Crystal record: LaAlSi2O7 (C2)

LaAlSi2O7 was modelled from YLuSi2O7 (C2; itself made from Lu2Si2O7 by substitution) by replacing Y by La, then replacing Lu by Al.

We optimised the atoms and lattice with plane-wave PBEsol in GPAW, keeping the symmetry. We then ran the hybrid HSE06@PBE (GPAW) on the result. For comparison we relaxed it with the machine-learned potential MACE-MPA-0+D3(BJ).

Computing times, on virtual CPUs of a shared server
Method | k-points | One run
PBEsol (GPAW) | 5×5×5 | 3.2 min on 4 CPUs
revTPSS (VASP) | 5×5×5 | not given
HSE06@PBE (GPAW) | 3×3×3 | 3.1 min on 2 CPUs
MACE-MPA-0+D3(BJ) | n/a | under 1 s on 1 CPU
One run is the wall time to compute the 11-atom cell from scratch, at fixed geometry with those k-points, plus any analysis of its bands, orbitals and charges, which differs between methods.

The HSE06@PBE k-mesh misses a band edge, which was reached by a step of 0.19 eV along the PBEsol bands.

data_LaAlSi2O7
_symmetry_space_group_name_H-M 'C2'
_symmetry_Int_Tables_number 5
_cell_length_a 6.737
_cell_length_b 8.345
_cell_length_c 4.592
_cell_angle_alpha 90
_cell_angle_beta 98.79
_cell_angle_gamma 90
loop_
_atom_site_label
_atom_site_fract_x
_atom_site_fract_y
_atom_site_fract_z
O1 0.1762 0.8366 0.2319
O2 0.2923 0.1464 0.2167
O3 0 0.0803 0.5
O4 0.1282 0.4974 0.266
Si1 0.2197 0.0024 0.423
La1 0 0.2739 0
Al1 0 0.6802 0

At 0 K, MACE-MPA-0+D3(BJ) finds no imaginary vibration at the zone centre.

Property | PBEsol | HSE06@PBE | MACE-MPA-0+D3(BJ)
Band gap (eV) | 4.62 | 6.60 | n/a
Formation energy (eV/atom) | −3.000 | n/a | −3.226
Volume per atom (Å³) | 11.60 | n/a | 11.60
Bulk modulus (GPa) | n/a | n/a | 145

In PBEsol the gap is nearly direct; the valence edge is mainly O p.